V3MoSe2Te6 (P3m1)

V3MoSe2Te6 was built from W3MoSe2Te6 (P3m1) by replacing W by V.

The geometry is from r2SCAN+rVV10 (our DFT code, 500 eV cutoff) under symmetry constraints. Values from rVV10 (our DFT code) follow a separate relaxation.

Computing times, on virtual CPUs of a shared AMD EPYC server
Method | k-points | One run
r2SCAN+rVV10 (our DFT code) | 10×10×1 | 1.9 min on 2 CPUs
r2SCAN+rVV10 (VASP) | 10×10×1 | not given
rVV10 (our DFT code) | 10×10×1 | 64 s on 2 CPUs
SCAN (VASP) | 10×10×1 | not given
SCAN+rVV10 (VASP) | 10×10×1 | not given
HSE06 (our DFT code) | 10×10×1 | 2.1 min on 12 CPUs
PBEsol+DMFT (w2dynamics) | 12×12×1 | not given
One run is the wall time to compute the 12-atom cell from scratch, at fixed geometry with those k-points, plus any analysis of its bands, orbitals and charges, which differs between methods. DMFT's k-points and times are for primitive cells, which can have fewer atoms, and one run covers its bands and all the iterations of its loop.

Bulk V3MoSe2Te6 was computed with parallel spins. At its relaxed geometry under rVV10, the lower of two antiparallel starts ends within 15 meV per magnetic atom, so the true order is left open.

Formation energy (eV/atom): r2SCAN+rVV10 gives −0.475, rVV10 gives −0.303
Spin moment per atom (μB): r2SCAN+rVV10 gives 0.26, rVV10 gives 0.25
Volume per atom (Å³): r2SCAN+rVV10 gives 24.45, rVV10 gives 25.14

It has no band gap in r2SCAN+rVV10. It has none in HSE06 either. The hybrid PBE0 in the program VASP has no result, as it ends with partly filled bands, in which exact exchange at long range can trap a run. The hybrid PBE0 in our DFT code has no result, as its electronic state failed the program's own checks. Dynamical mean-field theory (PBEsol+DMFT in w2dynamics; U = 3.2 eV and J = 0.53 eV on Mo d; U = 4.9 eV and J = 0.64 eV on V d; a static U of 3 eV on Se p and 2 eV on Te p) describes the paramagnet at 600 K. Such results depend on U and J, and some true Mott insulators stay metals. The paramagnet is a metal whose quasiparticles are damped, so its mass enhancement is rough. It has a mass enhancement of 1.7 and unscreened d moments of up to 0.8 μB.

{"space_group": "P3m1 (No. 156)", "abc_angstrom": [3.535, 3.535, 27.108], "angles": [90, 90, 120], "sites": [["Se", "1b", 0.3333, 0.6667, 0.4433], ["Se", "1b", 0.3333, 0.6667, 0.5558], ["Mo", "1b", 0.3333, 0.6667, 0.2595], ["Te", "1a", 0, 0, 0.1931], ["Te", "1a", 0, 0, 0.3256], ["Te", "1a", 0, 0, 0.6755], ["Te", "1a", 0, 0, 0.8046], ["Te", "1b", 0.3333, 0.6667, 0.0639], ["Te", "1b", 0.3333, 0.6667, 0.9346], ["V", "1a", 0, 0, 0.9993], ["V", "1a", 0, 0, 0.4995], ["V", "1b", 0.3333, 0.6667, 0.74]]}